Relaxed structures from a DFT study of interstitial Cu in BeO (P63mc)

They can include metastable forms and reference structures, such as a clean host or a free molecule. Learned potentials proposed many of the starting structures, and made any amorphous part.

A periodic cell (Be52CuO52, charge +1), relaxed in r2SCAN with forces of up to 0.14 eV/Å left:
105
Lattice="6.7271 6.991 0 -2.6908 9.3213 0 4.0363 2.3303 8.741" pbc="T T T"
Be 1.377 3.915 0.011
Be 0.023 6.213 0.011
Be 2.706 6.231 0.012
Be 1.391 8.559 0.016
Be 4.037 8.573 0.005
Be 0.037 10.892 0.013
Be 2.706 10.891 0.016
Be 5.389 10.898 0.011
Be 1.361 13.214 0.014
Be 4.052 13.197 0.006
Cu 6.198 6.688 0.671
O 1.36 3.896 1.662
O 4.035 3.895 1.664
O 0.012 6.222 1.656
O 2.701 6.217 1.656
O -1.315 8.548 1.673
O 1.37 8.553 1.663
O 4.058 8.552 1.661
O 6.742 8.568 1.668
O 0.016 10.88 1.667
O 2.702 10.889 1.664
O 5.393 10.888 1.657
O 4.044 13.225 1.662
O 5.321 6.183 2.149
Be 2.7 3.113 2.194
Be 1.354 5.452 2.191
Be 0.035 7.761 2.197
Be 2.711 7.766 2.196
Be -1.312 10.12 2.22
Be 1.366 10.105 2.194
Be 4.049 10.115 2.192
Be 6.737 10.129 2.196
Be 2.695 12.444 2.192
Be 5.396 12.436 2.193
Be 3.985 5.415 2.282
Be 5.32 7.809 2.356
Be 4.04 14.69 2.354
O 1.346 5.453 3.837
O 0.019 7.769 3.837
O 2.71 7.773 3.843
O 4.047 10.111 3.839
O 6.739 10.117 3.835
O 2.705 12.444 3.84
O 5.393 12.431 3.844
O 2.697 3.098 3.864
O 3.982 5.414 3.933
O 5.382 7.831 3.942
O 8.083 7.772 3.87
O 1.353 10.107 3.861
O 4.087 14.731 3.94
Be 2.719 10.896 4.348
Be 1.342 3.911 4.352
Be 4.052 3.887 4.383
Be 2.68 6.221 4.405
Be 5.377 6.217 4.37
Be 1.362 8.529 4.353
Be 4.028 8.572 4.414
Be 6.728 8.583 4.388
Be 0.007 10.877 4.351
Be 5.395 10.886 4.373
Be 4.06 13.189 4.414
Be 6.733 13.208 4.377
Be 5.411 15.519 4.389
O 4.075 3.901 6.02
O 2.693 6.227 6.05
O 5.399 6.23 6.042
O 1.362 8.525 5.995
O 6.717 8.572 6.02
O 2.735 10.89 5.996
O 5.404 10.886 6.027
O 8.069 10.912 5.994
O 4.054 13.196 6.05
O 6.733 13.218 6.031
O 5.393 15.517 6.021
O 9.418 8.547 6.112
O 4.029 8.561 6.051
Be 1.476 10.039 6.444
Be 2.702 3.252 6.451
Be 4.058 5.474 6.546
Be 7.936 7.691 6.474
Be 2.72 12.436 6.549
Be 2.703 7.765 6.575
Be 5.372 7.78 6.566
Be 4.08 10.108 6.552
Be 6.739 10.122 6.559
Be 5.401 12.435 6.572
Be 8.071 12.459 6.568
Be 4.038 14.746 6.566
Be 6.741 14.756 6.563
Be 9.341 8.5 7.769
O 8.037 7.749 8.122
O 9.41 10.191 8.072
O 8.152 17.042 8.069
O 6.746 5.443 8.221
O 4.062 5.486 8.206
O 2.706 7.779 8.221
O 5.401 7.785 8.216
O 4.097 10.102 8.205
O 6.758 10.11 8.211
O 2.722 12.442 8.205
O 5.406 12.438 8.223
O 8.081 12.449 8.219
O 6.743 14.776 8.215
Be 4.101 4 8.7
Be 2.826 10.873 8.705

A periodic cell (Be52CuO52, charge +3, net moment 2 μB), relaxed in r2SCAN with forces of up to 0.14 eV/Å left:
105
Lattice="6.7271 6.991 0 -2.6908 9.3213 0 4.0363 2.3303 8.741" pbc="T T T"
Be 1.368 3.894 0.021
Be 0.029 6.178 0.018
Be 2.691 6.226 0.02
Be 1.401 8.553 0.023
Be 2.696 10.883 0.027
Be 5.372 10.893 0.02
Be 1.349 13.195 0.025
Be 4.005 8.588 0.051
Be 0.043 10.903 0.06
Be 4.027 13.168 0.056
Cu 6.58 7.087 0.674
O -1.365 8.568 1.639
O 1.352 3.879 1.667
O 4.041 3.898 1.675
O 0.007 6.223 1.66
O 2.704 6.221 1.66
O 1.351 8.551 1.668
O 4.05 8.553 1.685
O 0.006 10.882 1.702
O 2.697 10.884 1.678
O 5.392 10.881 1.657
O 4.038 13.213 1.687
O 5.414 6.257 1.884
O 6.72 8.508 1.887
Be 2.698 3.126 2.21
Be 1.355 5.441 2.197
Be 4.005 5.435 2.199
Be 0.08 7.727 2.225
Be 2.697 7.77 2.208
Be 1.371 10.1 2.211
Be 4.046 10.119 2.208
Be 6.727 10.148 2.196
Be 2.689 12.427 2.208
Be 5.399 12.424 2.209
Be -1.266 10.155 2.341
Be 4.032 14.669 2.331
Be 5.287 7.836 2.414
O 1.352 5.447 3.838
O 0.007 7.77 3.841
O 2.694 7.779 3.848
O 6.737 10.107 3.848
O 2.711 3.108 3.91
O 4.044 5.442 3.874
O 8.104 7.766 3.93
O 1.352 10.104 3.876
O 4.049 10.103 3.853
O 2.697 12.439 3.875
O 5.392 12.43 3.852
O 4.062 14.746 3.904
O 5.36 7.792 3.962
Be 4.063 3.908 4.332
Be 2.719 10.871 4.345
Be 1.329 3.915 4.354
Be 2.678 6.235 4.368
Be 5.399 6.225 4.409
Be 1.353 8.533 4.372
Be 4.011 8.563 4.431
Be 6.718 8.575 4.408
Be 0.025 10.867 4.373
Be 5.392 10.883 4.382
Be 4.068 13.191 4.4
Be 6.733 13.201 4.387
Be 5.404 15.508 4.412
O 2.676 6.249 6.017
O 5.413 6.237 6.038
O 1.344 8.547 6.034
O 6.714 8.57 6.038
O 2.729 10.861 6.016
O 5.403 10.883 6.034
O 8.062 10.903 6.013
O 4.054 13.192 6.049
O 6.733 13.215 6.041
O 5.378 15.502 6.037
O 4.06 3.913 6.146
O 4.026 8.547 6.06
O 9.418 8.535 6.151
Be 2.636 3.159 6.348
Be 4.04 5.63 6.491
Be 7.921 7.675 6.496
Be 1.447 10.051 6.455
Be 4.104 10.078 6.539
Be 2.787 12.373 6.456
Be 2.683 7.785 6.584
Be 5.378 7.791 6.582
Be 6.727 10.117 6.576
Be 5.412 12.428 6.581
Be 8.065 12.46 6.57
Be 4.039 14.738 6.585
Be 6.729 14.748 6.582
Be 4.066 4.026 7.858
Be 9.322 8.469 7.858
O 9.408 10.12 8.133
O 6.727 5.419 8.235
O 4.039 5.511 8.152
O 8.03 7.736 8.154
O 2.682 7.792 8.233
O 5.399 7.766 8.228
O 4.124 10.065 8.194
O 6.765 10.108 8.226
O 2.682 12.407 8.199
O 5.381 12.431 8.239
O 8.08 12.435 8.224
O 6.734 14.771 8.233
O 8.094 17.121 8.194
Be 2.887 10.769 8.658

A periodic cell (Be52CuO52, charge -1), relaxed in r2SCAN with forces of up to 0.24 eV/Å left:
105
Lattice="6.7271 6.991 0 -2.6908 9.3213 0 4.0363 2.3303 8.741" pbc="T T T"
Be 0.043 6.212 0.025
Be -1.334 8.548 0.028
Be 1.363 8.549 0.008
Be 0.02 10.869 0.023
Be 2.731 10.852 0.034
Be 5.399 10.864 0.015
Be 4.053 13.2 0.026
Be 2.872 6.276 0.078
Be 4.093 8.379 0.08
O 4.345 6.839 0.627
O 4.016 3.904 1.642
Cu 5.636 6.096 1.573
O 6.727 8.557 1.635
O 1.353 3.882 1.681
O -0.012 6.211 1.69
O -1.236 8.522 1.688
O 1.382 8.564 1.672
O 0.001 10.866 1.682
O 2.679 10.931 1.688
O 5.406 10.875 1.683
O 4.106 13.139 1.684
O 2.545 6.21 1.796
O 3.99 8.714 1.797
Be 2.684 3.093 2.188
Be 1.291 5.428 2.243
Be 0.097 7.761 2.207
Be -1.347 10.076 2.203
Be 1.363 10.11 2.203
Be 6.748 10.106 2.185
Be 5.426 12.383 2.214
Be 2.698 12.472 2.203
Be 3.821 5.394 2.278
Be 2.702 7.794 2.253
Be 5.331 8.01 2.286
Be 4.015 10.19 2.251
Be 4.363 14.571 2.434
O 2.712 3.104 3.845
Be 5.475 6.18 3.77
O 6.743 10.096 3.833
O 2.722 12.441 3.85
O 1.338 5.427 3.889
O 3.993 5.427 3.87
O 8.087 7.749 3.855
O 0.07 7.752 3.858
O 2.713 7.78 3.909
O 5.388 7.84 3.877
O 1.365 10.103 3.861
O 4.044 10.141 3.903
O 5.421 12.403 3.872
O 4.196 14.658 3.989
Be 1.347 3.888 4.374
Be 4.083 3.904 4.37
Be 2.695 6.221 4.431
Be 1.381 8.547 4.41
Be 4.049 8.56 4.44
Be 6.735 8.552 4.388
Be 0.018 10.875 4.365
Be 2.703 10.892 4.405
Be 5.405 10.869 4.411
Be 6.753 13.192 4.426
Be 5.462 15.504 4.418
Be 4.081 13.151 4.465
O 4.125 3.921 5.96
O 6.738 8.563 5.99
O 9.436 8.551 6.02
O 5.39 10.878 6.04
O 8.078 10.887 5.987
O 5.439 15.474 5.994
O 2.71 6.22 6.065
O 5.434 6.234 6.127
O 1.368 8.55 6.058
O 4.051 8.554 6.071
O 2.694 10.879 6.054
O 4.066 13.166 6.078
O 6.752 13.195 6.066
Be 2.754 3.215 6.417
Be 8.026 7.691 6.432
Be 4.117 5.483 6.55
Be 5.424 7.748 6.595
Be 2.722 7.767 6.597
Be 1.369 10.094 6.558
Be 4.055 10.097 6.589
Be 6.738 10.102 6.56
Be 2.715 12.434 6.585
Be 5.409 12.419 6.605
Be 8.102 12.413 6.612
Be 6.756 14.742 6.591
Be 4.035 14.759 6.555
O 9.578 10.275 7.942
O 8.012 7.567 7.956
O 6.741 5.393 8.235
O 4.079 5.484 8.229
O 2.71 7.78 8.234
Be 9.236 8.666 8.19
O 4.032 10.104 8.232
O 6.677 10.146 8.158
O 2.724 12.421 8.235
O 5.401 12.433 8.245
O 8.098 12.423 8.246
O 6.765 14.735 8.235
O 8.031 17.122 8.242
O 5.416 7.799 8.257
Be 4.077 3.93 8.686
Be 5.419 6.251 8.738
Be 5.387 15.499 8.692

A periodic cell (Be52CuO52, charge -2, net moment 1 μB), relaxed in r2SCAN with forces of up to 0.26 eV/Å left:
105
Lattice="6.7271 6.991 0 -2.6908 9.3213 0 4.0363 2.3303 8.741" pbc="T T T"
Be 1.386 3.911 0.003
Be 0.047 6.21 0.022
Be -1.358 8.526 0.016
Be 1.353 8.556 0.006
Be 0.02 10.867 0.024
Be 2.735 10.857 0.028
Be 5.405 10.857 0.022
Be 4.062 13.223 0.01
Be 2.861 6.279 0.064
Be 4.088 8.372 0.071
O 4.228 6.883 0.56
Cu 5.478 6.206 1.616
O 1.351 3.873 1.69
O 4.016 3.913 1.661
O -0.009 6.203 1.685
O -1.203 8.525 1.68
O 1.394 8.559 1.669
O 6.719 8.551 1.665
O 0.006 10.869 1.68
O 2.677 10.934 1.68
O 5.416 10.874 1.69
O 4.118 13.116 1.671
O 2.522 6.192 1.823
O 3.995 8.737 1.814
Be 2.692 3.096 2.191
Be 0.097 7.756 2.199
Be 2.733 7.774 2.242
Be -1.352 10.064 2.197
Be 1.368 10.104 2.195
Be 6.749 10.096 2.195
Be 4.019 10.205 2.249
Be 5.423 12.392 2.212
Be 2.703 12.489 2.191
Be 1.279 5.417 2.254
Be 3.799 5.418 2.349
Be 4.29 14.619 2.297
Be 5.3 8.03 2.38
Be 5.415 6.223 3.724
O 2.707 3.098 3.846
O 0.065 7.748 3.848
O 8.084 7.75 3.849
O 1.372 10.097 3.848
O 6.75 10.105 3.848
O 2.716 12.45 3.841
O 1.329 5.424 3.905
O 3.961 5.402 3.937
O 2.724 7.774 3.911
O 4.046 10.153 3.9
O 5.416 12.416 3.87
O 4.166 14.679 3.916
O 5.395 7.891 3.962
Be 1.355 3.886 4.388
Be 4.077 3.89 4.391
Be 1.382 8.533 4.389
Be 6.752 8.563 4.418
Be 0.019 10.866 4.352
Be 2.71 10.905 4.387
Be 5.403 10.882 4.406
Be 4.07 13.187 4.434
Be 6.746 13.195 4.424
Be 5.434 15.496 4.386
Be 2.687 6.22 4.454
Be 4.042 8.578 4.464
O 4.126 3.905 5.977
O 1.373 8.523 6.018
O 6.76 8.564 6.016
O 2.72 10.89 6.014
O 5.392 10.888 6.026
O 8.092 10.882 6.001
O 5.434 15.467 5.972
O 6.758 17.86 5.981
O 2.71 6.214 6.084
O 4.05 8.561 6.089
O 4.067 13.179 6.062
O 6.755 13.19 6.064
O 5.432 6.233 6.156
Be 2.763 3.173 6.444
Be 8.064 7.692 6.444
Be 1.397 10.078 6.502
Be 4.119 5.469 6.565
Be 5.432 7.748 6.602
Be 2.721 7.764 6.605
Be 4.058 10.106 6.593
Be 6.738 10.108 6.56
Be 2.72 12.431 6.582
Be 5.406 12.426 6.598
Be 8.106 12.407 6.622
Be 6.757 14.744 6.58
Be 4.039 14.766 6.56
O 8.054 7.534 7.957
O 9.61 10.246 7.959
O 6.638 10.176 8.128
O 8.146 17.048 8.081
O 6.747 5.392 8.245
O 4.082 5.468 8.245
O 2.726 7.759 8.235
O 4.044 10.103 8.23
O 2.735 12.417 8.233
O 5.399 12.443 8.24
O 6.775 14.727 8.226
O 5.428 7.793 8.264
Be 9.313 8.603 8.319
O 8.102 12.415 8.251
Be 4.078 3.901 8.712
Be 5.407 15.502 8.711

A periodic cell (Be52CuO52, net moment 1 μB), relaxed in r2SCAN with forces of up to 0.23 eV/Å left:
105
Lattice="6.7271 6.991 0 -2.6908 9.3213 0 4.0363 2.3303 8.741" pbc="T T T"
Be 1.37 3.902 0.002
Be 0.02 6.22 0.001
Be 1.37 8.558 0.014
Be 0.033 10.894 0
Be 2.7 10.898 0.013
Be 5.402 10.877 0.004
Be 1.363 13.23 0
Cu 6.126 6.663 0.822
O 1.367 3.901 1.661
O 4.04 3.904 1.66
O 0.015 6.222 1.651
O 2.706 6.219 1.652
O -1.294 8.549 1.703
O 1.375 8.554 1.665
O 4.052 8.567 1.666
O 6.752 8.582 1.701
O 0.02 10.886 1.662
O 2.699 10.897 1.664
O 5.398 10.884 1.656
O 4.056 13.212 1.662
Be 2.703 3.112 2.188
Be 1.355 5.457 2.182
Be 0.036 7.766 2.193
Be 2.718 7.769 2.189
Be -1.309 10.117 2.22
Be 1.363 10.107 2.189
Be 4.047 10.123 2.188
Be 6.745 10.129 2.192
Be 5.402 12.429 2.188
Be 2.699 12.453 2.187
Be 3.971 5.412 2.305
O 5.305 6.188 2.352
Be 5.323 7.855 2.379
Be 4.073 14.678 2.36
O 1.337 5.459 3.829
O 0.031 7.765 3.834
O 2.721 7.768 3.838
O 4.044 10.121 3.835
O 6.742 10.126 3.834
O 5.397 12.423 3.842
O 2.703 12.451 3.832
O 2.689 3.088 3.857
O 8.087 7.774 3.878
O 1.353 10.106 3.853
O 3.928 5.385 3.959
O 5.384 7.884 3.969
O 4.129 14.71 3.954
Be 1.338 3.917 4.345
Be 5.372 6.216 4.268
Be 1.37 8.521 4.34
Be 2.718 10.902 4.34
Be 4.041 3.875 4.389
Be 2.667 6.217 4.418
Be 4.025 8.585 4.426
Be 6.739 8.595 4.4
Be 0.008 10.875 4.371
Be 5.397 10.884 4.375
Be 4.068 13.184 4.415
Be 6.731 13.209 4.374
Be 5.425 15.52 4.394
O 4.081 3.891 6.007
O 5.4 6.229 6.022
O 1.363 8.499 5.96
O 6.727 8.578 6.025
O 2.74 10.894 5.969
O 5.395 10.887 6.027
O 8.051 10.92 5.969
O 4.061 13.197 6.041
O 6.728 13.216 6.026
O 5.404 15.525 6.019
O 2.689 6.221 6.057
O 4.024 8.566 6.059
O 9.431 8.55 6.112
Be 2.689 3.253 6.445
Be 1.479 10.021 6.42
Be 4.067 5.461 6.544
Be 7.974 7.713 6.484
Be 2.723 12.435 6.543
Be 2.702 7.76 6.579
Be 5.378 7.773 6.554
Be 4.065 10.114 6.569
Be 6.736 10.124 6.559
Be 5.398 12.436 6.574
Be 8.067 12.455 6.571
Be 4.039 14.757 6.552
Be 6.743 14.758 6.559
Be 9.4 8.507 7.887
O 1.505 9.937 7.979
O 9.356 10.302 8.008
O 8.022 7.744 8.099
O 6.749 5.449 8.215
O 4.07 5.461 8.209
O 2.723 7.747 8.221
O 5.4 7.782 8.211
O 4.077 10.114 8.216
O 6.743 10.117 8.208
O 5.408 12.44 8.222
O 2.756 12.459 8.173
O 8.064 12.47 8.219
O 6.739 14.772 8.212
Be 4.068 3.912 8.679
Be 6.751 8.561 8.739
Be 2.72 10.882 8.692
Be 8.067 10.916 8.735
Be 8.103 15.517 8.731

A periodic cell (Be52CuO52, charge +2, net moment 1 μB), relaxed in r2SCAN:
105
Lattice="6.7271 6.991 0 -2.6908 9.3213 0 4.0363 2.3303 8.741" pbc="T T T"
Be 1.363 3.89 0.023
Be 0.026 6.186 0.025
Be 2.693 6.227 0.02
Be 1.392 8.553 0.027
Be 4.013 8.581 0.017
Be 2.693 10.887 0.026
Be 5.371 10.893 0.019
Be 1.349 13.203 0.027
Be 0.023 10.898 0.052
Be 4.026 13.189 0.051
Cu 6.514 7.114 0.682
O 1.355 3.872 1.667
O 4.045 3.895 1.676
O 0.021 6.208 1.663
O 2.713 6.216 1.66
O -1.281 8.52 1.687
O 1.373 8.546 1.671
O 4.061 8.547 1.669
O 0.01 10.875 1.696
O 2.702 10.883 1.676
O 5.396 10.874 1.655
O 4.047 13.212 1.684
O 5.41 6.237 1.915
O 6.73 8.509 1.904
Be 2.701 3.116 2.206
Be 1.362 5.437 2.192
Be 4.034 5.442 2.212
Be 0.061 7.739 2.224
Be 2.708 7.768 2.202
Be 1.372 10.095 2.206
Be 4.052 10.109 2.2
Be 6.73 10.111 2.201
Be 2.697 12.432 2.205
Be 5.406 12.422 2.205
Be -1.274 10.116 2.32
Be 4.06 14.695 2.316
Be 5.306 7.82 2.41
O 1.356 5.449 3.834
O 2.704 7.776 3.849
O 2.709 3.103 3.9
O 4.038 5.433 3.891
O 0.024 7.762 3.859
O 8.109 7.758 3.93
O 1.357 10.101 3.871
O 4.049 10.101 3.85
O 6.733 10.114 3.853
O 2.7 12.438 3.871
O 5.396 12.428 3.851
O 4.072 14.743 3.909
O 5.361 7.791 3.969
Be 1.324 3.915 4.347
Be 4.06 3.901 4.348
Be 2.719 10.872 4.348
Be 2.684 6.23 4.368
Be 5.402 6.219 4.4
Be 1.36 8.531 4.375
Be 4.018 8.562 4.431
Be 6.725 8.574 4.396
Be 0.024 10.863 4.374
Be 5.393 10.883 4.382
Be 4.069 13.194 4.398
Be 6.739 13.202 4.385
Be 5.413 15.505 4.41
O 2.676 6.25 6.019
O 5.413 6.238 6.04
O 1.35 8.548 6.037
O 6.716 8.571 6.035
O 2.724 10.864 6.014
O 5.39 10.885 6.037
O 8.039 10.918 5.981
O 4.054 13.193 6.047
O 6.729 13.218 6.041
O 5.381 15.504 6.041
O 4.062 3.915 6.125
O 9.417 8.531 6.13
O 4.026 8.552 6.065
Be 2.611 3.174 6.369
Be 4.042 5.61 6.487
Be 7.939 7.686 6.491
Be 1.442 10.056 6.482
Be 2.784 12.377 6.484
Be 2.685 7.785 6.588
Be 5.381 7.791 6.581
Be 4.088 10.086 6.556
Be 6.72 10.121 6.566
Be 5.406 12.43 6.582
Be 8.06 12.461 6.564
Be 4.041 14.74 6.583
Be 6.732 14.753 6.582
Be 4.036 4.007 7.88
Be 9.319 8.507 7.872
O 9.347 10.158 8.016
O 4.036 5.507 8.149
O 6.728 5.425 8.233
O 8.03 7.744 8.15
O 2.683 7.793 8.235
O 5.397 7.767 8.228
O 4.102 10.076 8.208
O 6.747 10.11 8.219
O 2.68 12.416 8.194
O 5.379 12.434 8.238
O 8.071 12.445 8.218
O 6.732 14.776 8.232
O 8.083 17.126 8.195
Be 2.865 10.789 8.735

A periodic cell (Be52CuO52, charge -4, net moment 1 μB), relaxed in r2SCAN with forces of up to 0.22 eV/Å left:
105
Lattice="6.7271 6.991 0 -2.6908 9.3213 0 4.0363 2.3303 8.741" pbc="T T T"
Be 1.372 13.216 0.017
Be 4.099 13.239 0.006
Be 5.449 6.35 0.055
Be 5.387 10.603 0.125
Be -1.811 9.02 0.296
O 4.979 9.2 0.799
Cu 6.568 8.395 1.515
O 0.13 10.81 1.642
O 2.794 10.814 1.604
O 1.433 3.925 1.659
O 5.262 6.057 1.739
O 0.055 6.239 1.674
O 2.674 6.171 1.681
O -1.274 8.443 1.717
O 1.363 8.51 1.671
O 1.359 13.119 1.665
O 4.051 13.222 1.663
O 5.52 11.076 1.759
Be 4.256 9.865 2.058
Be 2.692 3.027 2.158
Be 3.973 5.332 2.203
Be 1.353 5.426 2.172
Be 0.033 7.75 2.175
Be -1.221 10.023 2.22
Be 1.468 10.046 2.165
Be 2.759 12.36 2.156
Be 5.42 12.51 2.205
Be 4.019 14.782 2.212
Be 2.557 7.658 2.345
Be 6.785 10.243 2.286
O 3.855 8.338 2.429
Be 5.144 7.508 2.501
Be 6.705 8.515 3.627
O 2.707 3.056 3.822
O 1.337 5.403 3.833
O 1.409 10.056 3.824
O 2.723 12.399 3.814
O 4.011 5.387 3.859
O 8.168 7.707 3.865
O -0.017 7.768 3.857
O 4.104 10.144 3.92
O 6.75 10.169 3.917
O 5.399 12.47 3.855
O 4.037 14.743 3.864
O 2.492 7.642 4.019
O 5.376 7.638 4.093
Be 3.99 8.512 4.204
Be 4.061 3.838 4.317
Be 0.038 10.81 4.349
Be 4.071 13.2 4.348
Be 1.346 3.862 4.359
Be 2.663 6.158 4.417
Be 2.759 10.822 4.359
Be 5.405 10.88 4.408
Be 6.724 13.22 4.354
Be 5.377 15.533 4.401
Be 5.399 6.149 4.468
Be 1.302 8.523 4.454
O 4.087 3.851 5.928
O 8.085 10.892 5.949
O 6.764 17.801 5.948
O 2.723 6.184 6.008
O 4.031 8.52 6.046
O 2.715 10.834 5.991
O 5.42 10.894 6.048
O 4.089 13.205 5.965
O 6.715 13.245 5.96
O 5.421 6.151 6.063
O 1.333 8.551 6.087
O 5.384 15.526 6.051
O 6.76 8.55 6.198
Be 2.697 3.05 6.345
Be 2.78 12.373 6.438
Be 8.065 12.472 6.44
Be 4.058 5.434 6.514
Be 5.418 7.785 6.536
Be 6.75 10.065 6.55
Be 2.727 7.76 6.603
Be 8.067 7.787 6.581
Be 1.378 10.109 6.603
Be 4.077 10.053 6.604
Be 5.413 12.421 6.553
Be 4.061 14.737 6.584
Be 6.732 14.772 6.588
O 9.395 10.019 7.847
O 2.859 12.411 7.972
O 7.973 12.56 7.952
O 4.093 5.439 8.079
O 6.765 5.417 8.221
O 5.413 7.728 8.235
O 2.71 7.791 8.222
O 4.212 10.024 8.174
O 6.824 10.136 8.249
O 5.419 12.428 8.19
O 6.737 14.787 8.224
O 8.079 17.128 8.232
O 8.105 7.761 8.253
Be 4.099 3.789 8.351
Be 8.219 10.964 8.414
Be 5.381 6.181 8.74
Be 4.061 8.556 8.724
Be 6.758 8.551 8.732
Be 5.423 10.84 8.735
Be 4.066 13.169 8.721
Be 6.758 13.208 8.697

A periodic cell (Be52CuO52, charge +2, net moment 1 μB), relaxed in r2SCAN with forces of up to 0.20 eV/Å left:
105
Lattice="6.7271 6.991 0 -2.6908 9.3213 0 4.0363 2.3303 8.741" pbc="T T T"
Be 0.036 6.214 0.025
Be 1.357 8.529 0.001
Be 4.054 8.486 0.029
Be 5.396 10.845 0.029
Be 2.717 10.797 0.106
Be 1.309 13.206 0.13
Be 4.1 13.205 0.099
O 1.347 3.867 1.64
O 2.704 6.193 1.647
O 5.389 6.191 1.635
O 6.728 8.534 1.636
O 0.011 10.874 1.63
O 4.024 3.874 1.708
O 0.012 6.199 1.668
O -1.333 8.533 1.65
O 1.35 8.532 1.659
O 4.046 8.513 1.659
O 2.705 10.826 1.714
O 5.381 10.853 1.654
O 4.067 13.2 1.702
Be 1.359 5.41 2.146
Be 2.703 7.75 2.147
Be 2.678 3.089 2.202
Be 4.059 5.425 2.179
Be 5.396 7.745 2.176
Be 0.005 7.757 2.15
Be -1.341 10.103 2.152
Be 1.341 10.102 2.172
Be 4.049 10.061 2.212
Be 6.728 10.08 2.179
Be 2.704 12.406 2.208
Be 5.377 12.395 2.178
Be 4.04 14.749 2.181
O 2.68 3.097 3.845
O 1.35 5.428 3.825
O 4.049 5.415 3.827
O 2.686 7.742 3.827
O 5.382 7.752 3.831
O 8.071 7.784 3.788
O 1.34 10.122 3.82
O 6.724 10.097 3.831
O 5.351 12.391 3.822
O 4.014 14.743 3.804
O 0.023 7.741 3.875
O 4.037 10.069 3.855
O 2.689 12.415 3.852
Be 2.75 6.162 4.223
Be 1.374 8.633 4.213
Be 6.654 13.117 4.205
Be 6.719 8.547 4.346
Be 5.319 15.566 4.277
Be 1.342 3.848 4.37
Be 4.034 3.855 4.366
Be 5.378 6.21 4.356
Be 4.058 8.533 4.371
Be 5.374 10.842 4.373
Be -0.017 10.872 4.354
Be 2.704 10.877 4.37
Be 4.017 13.203 4.354
Be 1.266 7.023 5.591
O 5.106 15.68 5.844
O 4.02 3.877 6.02
O 5.294 6.214 6.014
O 2.584 6.254 6.002
O 1.447 8.511 5.961
O 9.416 8.501 6.013
O 4.065 8.554 6.03
O 6.693 8.579 6.01
O 8.08 10.819 6.03
O 2.692 10.869 6.024
O 5.38 10.884 6.026
O 6.793 13.117 5.961
O 4.042 13.217 6.015
Be 8.008 7.834 6.519
Be 3.925 14.767 6.519
Be 2.705 3.06 6.561
Be 4.032 5.4 6.565
Be 5.39 7.769 6.557
Be 1.362 10.12 6.559
Be 4.049 10.113 6.564
Be 6.703 10.084 6.564
Be 2.69 12.421 6.556
Be 5.35 12.4 6.561
Be 2.839 7.845 6.669
Be 8.067 12.237 6.668
Cu 6.378 14.939 6.834
O 4.03 5.422 8.189
O 6.754 5.434 8.185
O 8.087 7.716 8.19
O 2.723 7.757 8.238
O 5.393 7.752 8.207
O 4.052 10.088 8.212
O 6.736 10.074 8.213
O 9.428 10.059 8.202
O 2.702 12.417 8.198
O 5.412 12.424 8.2
O 8.085 12.38 8.235
O 8.089 17.047 8.197
O 6.803 14.699 8.536
Be 4.04 3.859 8.739
Be 5.379 6.202 8.737
Be 6.733 8.523 8.736
Be 9.434 8.513 8.736
Be 2.707 10.866 8.739
Be 4.047 13.194 8.732

A periodic cell (Be52CuO52, charge +2, net moment 1 μB), relaxed in r2SCAN with forces of up to 0.19 eV/Å left:
105
Lattice="6.7271 6.991 0 -2.6908 9.3213 0 4.0363 2.3303 8.741" pbc="T T T"
Be -0.04 1.557 0
Be 1.294 3.899 0.009
Be 5.382 6.236 0.008
Be -1.376 8.528 0.006
Be 5.379 10.874 0.005
Be 4.062 13.228 0.011
Be -0.147 10.801 0.129
Be 2.789 10.803 0.099
Be 1.337 13.339 0.117
O 1.335 3.883 1.632
O -0.018 6.214 1.629
O 2.665 6.22 1.625
O 4.016 8.548 1.631
O 6.711 8.549 1.638
O 1.333 8.56 1.619
O 5.369 10.874 1.642
O 4.011 13.209 1.642
O 4.029 3.899 1.674
O 5.364 6.221 1.656
O -1.37 8.54 1.657
O -0.025 10.866 1.681
O 2.682 10.878 1.661
Be 2.667 3.117 2.206
Be 1.326 5.439 2.171
Be 4.001 5.461 2.186
Be -0.005 7.763 2.152
Be 2.681 7.769 2.167
Be 5.362 7.788 2.165
Be -1.384 10.096 2.198
Be 1.332 10.094 2.2
Be 4.036 10.089 2.193
Be 6.716 10.095 2.178
Be 2.679 12.437 2.207
Be 5.372 12.423 2.166
Be 4.011 14.769 2.181
O 2.675 3.115 3.833
O 1.31 5.433 3.819
O 3.975 5.439 3.799
O 0.017 7.762 3.797
O 2.684 7.767 3.811
O 5.355 7.797 3.801
O 8.067 7.777 3.823
O 1.337 10.106 3.827
O 4.017 10.106 3.821
O 6.719 10.086 3.821
O 2.675 12.441 3.833
O 5.368 12.423 3.819
O 4.013 14.784 3.895
Be 5.246 6.269 4.281
Be 6.712 8.537 4.345
Be 1.371 8.559 4.325
Be 5.373 10.842 4.319
Be 4.023 13.177 4.344
Be 6.711 13.202 4.309
Be 5.45 15.566 4.281
Be 1.325 3.881 4.358
Be 4.012 3.897 4.362
Be 2.637 6.217 4.354
Be 4.01 8.564 4.351
Be -0.002 10.895 4.36
Be 2.678 10.886 4.365
O 5.014 6.357 5.917
O 4.023 3.908 6.016
O 2.579 6.217 6.014
O 6.722 8.488 6.012
O 1.416 8.575 5.987
O 3.997 8.593 6.01
O 9.434 8.583 6.015
O 5.385 10.801 5.984
O 2.678 10.895 6.018
O 8.048 10.867 6.016
O 4.064 13.084 6.009
O 6.676 13.212 6.025
O 5.652 15.619 5.96
Cu 6.648 5.74 6.22
Be 5.381 12.279 6.378
Be 6.901 14.791 6.427
Be 2.687 3.124 6.546
Be 2.699 7.77 6.539
Be 5.291 7.841 6.547
Be 1.354 10.127 6.539
Be 3.996 10.105 6.543
Be 6.732 10.061 6.54
Be 3.898 5.439 6.551
Be 8.132 7.831 6.557
Be 2.662 12.428 6.554
Be 8.037 12.404 6.555
Be 5.313 13.961 7.611
O 4.024 5.438 8.197
O 2.663 7.766 8.198
O 5.363 7.759 8.186
O 8.067 7.785 8.207
O 4.019 10.11 8.2
O 6.701 10.103 8.188
O 9.402 10.099 8.2
O 2.654 12.419 8.216
O 8.066 12.413 8.209
O 5.363 12.497 8.176
O 6.639 14.701 8.161
O 8.048 17.073 8.2
O 6.796 5.402 8.285
Be 4.013 8.545 8.736
Be 6.698 8.558 8.731
Be 5.363 10.834 8.738
Be 8.063 10.855 8.737
